Relaxed structures: Mg3Y2Au4

The outermost plane of Au on both faces of a (10-10) film of Mg3Y2Au4 was replaced by Cu, Pd or Ag. The film has 18 atoms in its cell. They relaxed, at the in-plane lattice that an earlier step gave it.

A (10-10) film of Mg3Y2Au4, about 8 Å thick (on the ordered crystal's own axes), relaxed in PBEsol:
18
Lattice="4.7262 0 0 0 9.4951 0 0 0 19.8216" pbc="T T F"
Mg 0 5.537 6.618
Y 0 1.941 6.733
Au 0 8.288 6.865
Au 2.363 3.564 7.439
Mg 2.363 9.086 7.801
Au 2.363 6.252 8.109
Mg 0 4.052 9.101
Au 0 0.725 9.231
Y 0 7.344 9.661
Y 2.363 2.151 10.161
Au 2.363 8.77 10.59
Mg 2.363 5.444 10.721
Au 0 3.243 11.713
Mg 0 0.409 12.02
Au 0 5.931 12.383
Au 2.363 1.207 12.957
Y 2.363 7.554 13.089
Mg 2.363 3.958 13.204

A (10-10) film of Mg3Y2Au4, about 8 Å thick (on the ordered crystal's own axes), with Cu for the outermost Au, relaxed in PBEsol:
18
Lattice="4.7262 0 0 0 9.4951 0 0 0 19.5857" pbc="T T F"
Mg 0 5.574 6.734
Y 0 2.276 6.768
Cu 0 8.307 6.965
Au 2.363 3.885 7.641
Au 2.363 6.757 7.623
Mg 2.363 9.389 7.661
Au 0 0.721 9.031
Mg 0 3.996 9.39
Y 0 7.382 9.522
Y 2.363 2.113 10.064
Mg 2.363 5.499 10.196
Au 2.363 8.774 10.554
Mg 0 0.106 11.924
Au 0 5.611 11.945
Au 0 2.738 11.963
Cu 2.363 1.188 12.62
Y 2.363 7.219 12.818
Mg 2.363 3.921 12.852

A (10-10) film of Mg3Y2Au4, about 8 Å thick (on the ordered crystal's own axes), with Pd for the outermost Au, relaxed in PBEsol:
18
Lattice="4.7262 0 0 0 9.4951 0 0 0 19.5857" pbc="T T F"
Mg 0 5.551 6.519
Y 0 1.934 6.558
Pd 0 8.224 6.929
Au 2.363 3.562 7.29
Mg 2.363 9.055 7.677
Au 2.363 6.28 7.956
Au 0 0.718 9.04
Mg 0 4.012 8.977
Y 0 7.359 9.54
Y 2.363 2.136 10.046
Au 2.363 8.778 10.546
Mg 2.363 5.483 10.609
Au 0 3.215 11.63
Mg 0 0.44 11.909
Au 0 5.933 12.296
Pd 2.363 1.271 12.657
Y 2.363 7.561 13.028
Mg 2.363 3.944 13.067

A (10-10) film of Mg3Y2Au4, about 8 Å thick (on the ordered crystal's own axes), with Ag for the outermost Au, relaxed in PBEsol:
18
Lattice="4.7262 0 0 0 9.4951 0 0 0 19.5857" pbc="T T F"
Mg 0 5.495 6.703
Ag 0 8.356 6.677
Y 0 2.236 6.772
Au 2.363 6.697 7.612
Au 2.363 3.839 7.659
Mg 2.363 9.393 7.683
Au 0 0.75 9.093
Mg 0 3.984 9.388
Y 0 7.387 9.455
Y 2.363 2.108 10.131
Mg 2.363 5.511 10.198
Au 2.363 8.746 10.492
Mg 0 0.102 11.902
Au 0 5.656 11.927
Au 0 2.798 11.973
Y 2.363 7.259 12.814
Ag 2.363 1.139 12.909
Mg 2.363 4 12.883
